Relaxed structures: MgSnN2

In MgSnN2, every N atom was replaced by P, As or Sb. Each began in the structure of MgSnN2, and the atoms and the lattice relaxed within its symmetry.

MgSnP2 (Ima2), unstable to distortion according to a learned potential, relaxed in PBE (VASP):
{"group": "Ima2", "cell": {"a": 7.239, "b": 9.984, "c": 6.871}, "sites": [["Mg", "4b", 0.25, 0.5637, 0.1658], ["P", "4a", 0, 0, 0.431], ["P", "4b", 0.25, 0.1296, 0.8958], ["Sn", "4b", 0.25, 0.1381, 0.2573]]}
